Relaxed structures: Nb2Cu

Films of Nb2Cu were cut with (100) or (101) faces. Each has the bulk's composition, and bare surfaces. The in-plane lattice was held at the bulk's, and all atoms relaxed.

Nb2Cu (I4/mcm), relaxed in r2SCAN+SOC:
{"group": "I4/mcm", "cell": {"a": 6.303, "c": 4.837}, "sites": [["Cu", "4a", 0, 0, 0.25], ["Nb", "8h", 0.155, 0.345, 0.5]]}

The (100) surface of Nb2Cu (I4/mcm), 12.5 Å film, relaxed in r2SCAN:
24
Lattice="6.3035 0 0 0 4.8368 0 0 0 24.3209" pbc="T T F"
Nb 5.407 0 6.848
Nb 0.896 2.418 6.848
Cu 3.152 1.209 7.243
Cu 3.152 3.628 7.243
Nb 1.082 0 8.459
Nb 5.221 2.418 8.459
Nb 4.129 0 9.538
Nb 2.175 2.418 9.538
Cu 0 1.209 10.591
Cu 0 3.628 10.591
Nb 2.18 0 11.576
Nb 4.123 2.418 11.576
Nb 5.332 0 12.745
Nb 0.971 2.418 12.745
Cu 3.152 1.209 13.73
Cu 3.152 3.628 13.73
Nb 0.977 0 14.783
Nb 5.327 2.418 14.783
Nb 4.234 0 15.862
Nb 2.069 2.418 15.862
Cu 0 1.209 17.078
Cu 0 3.628 17.078
Nb 2.256 0 17.473
Nb 4.048 2.418 17.473

The (100) surface of Nb2Cu (I4/mcm), 12.5 Å film, relaxed in PBEsol:
24
Lattice="6.2545 0 0 0 4.8045 0 0 0 24.3209" pbc="T T F"
Nb 5.403 0 6.938
Nb 0.852 2.402 6.938
Cu 3.127 1.201 7.231
Cu 3.127 3.603 7.231
Nb 1.116 0 8.511
Nb 5.139 2.402 8.511
Nb 4.082 0 9.544
Nb 2.173 2.402 9.544
Cu 0 1.201 10.604
Cu 0 3.603 10.604
Nb 2.161 0 11.585
Nb 4.093 2.402 11.585
Nb 5.288 0 12.736
Nb 0.966 2.402 12.736
Cu 3.127 1.201 13.717
Cu 3.127 3.603 13.717
Nb 0.954 0 14.777
Nb 5.3 2.402 14.777
Nb 4.243 0 15.81
Nb 2.011 2.402 15.81
Cu 0 1.201 17.09
Cu 0 3.603 17.09
Nb 2.275 0 17.382
Nb 3.979 2.402 17.382

The (100) surface of Nb2Cu (I4/mcm), 12.5 Å film, relaxed in r2SCAN+SOC:
24
Lattice="6.3035 0 0 0 4.8371 0 0 0 24.3209" pbc="T T F"
Nb 5.406 0 6.846
Nb 0.897 2.419 6.846
Cu 3.152 1.209 7.245
Cu 3.152 3.628 7.245
Nb 1.081 0 8.459
Nb 5.223 2.419 8.459
Nb 4.129 0 9.539
Nb 2.175 2.419 9.539
Cu 0 1.209 10.591
Cu 0 3.628 10.591
Nb 2.18 0 11.575
Nb 4.123 2.419 11.575
Nb 5.332 0 12.746
Nb 0.972 2.419 12.746
Cu 3.152 1.209 13.73
Cu 3.152 3.628 13.73
Nb 0.977 0 14.782
Nb 5.326 2.419 14.782
Nb 4.233 0 15.862
Nb 2.071 2.419 15.862
Cu 0 1.209 17.076
Cu 0 3.628 17.076
Nb 2.255 0 17.475
Nb 4.049 2.419 17.475

The (101) surface of Nb2Cu (I4/mcm), 13.3 Å film, relaxed in r2SCAN:
21
Lattice="5.0711 0.001 0 -1.1543 4.9379 0 0 0 25.154" pbc="T T F"
Cu 3.281 1.481 6.68
Nb 1.681 3.726 6.665
Nb 0.734 0.619 7.279
Nb -0.347 3.029 8.416
Cu 2.188 2.271 8.753
Nb 2.34 4.935 8.955
Nb 0.855 0.609 10.323
Cu 1.061 3.27 10.648
Nb 3.59 2.462 11.033
Nb 2.432 4.927 12.243
Cu -0.112 4.142 12.577
Nb 1.227 1.86 12.911
Nb 3.634 2.427 14.121
Cu 4.997 0.148 14.506
Nb 1.299 4.28 14.831
Nb 1.256 1.773 16.199
Cu 3.768 1.019 16.401
Nb 3.929 3.661 16.738
Nb 1.336 4.164 17.875
Nb 0.229 0.855 18.489
Cu 2.749 1.902 18.474

The (101) surface of Nb2Cu (I4/mcm), 13.3 Å film, relaxed in PBEsol:
21
Lattice="5.0329 0 0 -1.1466 4.9006 0 0 0 25.154" pbc="T T F"
Cu 3.294 1.426 6.727
Nb 1.768 3.666 6.711
Nb 0.764 0.566 7.338
Nb -0.328 3.01 8.422
Cu 2.186 2.256 8.78
Nb 3.453 0.007 9.02
Nb 0.86 0.591 10.339
Cu 1.048 3.218 10.668
Nb 3.568 2.434 11.041
Nb 2.417 4.877 12.217
Cu -0.111 4.111 12.577
Nb 1.205 1.847 12.937
Nb 3.597 2.411 14.113
Cu 4.934 0.136 14.486
Nb 1.273 4.255 14.815
Nb 1.259 1.746 16.134
Cu 3.738 1.025 16.374
Nb 3.899 3.649 16.732
Nb 1.27 4.156 17.816
Nb 0.174 0.939 18.443
Cu 2.678 1.915 18.427

The (101) surface of Nb2Cu (I4/mcm), 13.3 Å film, relaxed in r2SCAN+SOC:
21
Lattice="5.0712 0.0009 0 -1.1544 4.938 0 0 0 25.154" pbc="T T F"
Cu 3.284 1.475 6.681
Nb 1.694 3.722 6.664
Nb 0.737 0.616 7.28
Nb -0.346 3.031 8.413
Cu 2.189 2.272 8.753
Nb 2.338 4.937 8.959
Nb 0.855 0.609 10.322
Cu 1.059 3.268 10.649
Nb 3.589 2.462 11.033
Nb 2.432 4.925 12.241
Cu -0.112 4.142 12.577
Nb 1.225 1.859 12.913
Nb 3.634 2.426 14.121
Cu 4.995 0.146 14.505
Nb 1.298 4.28 14.832
Nb 1.259 1.771 16.195
Cu 3.769 1.02 16.401
Nb 3.931 3.662 16.741
Nb 1.332 4.167 17.874
Nb 0.222 0.867 18.49
Cu 2.743 1.904 18.473
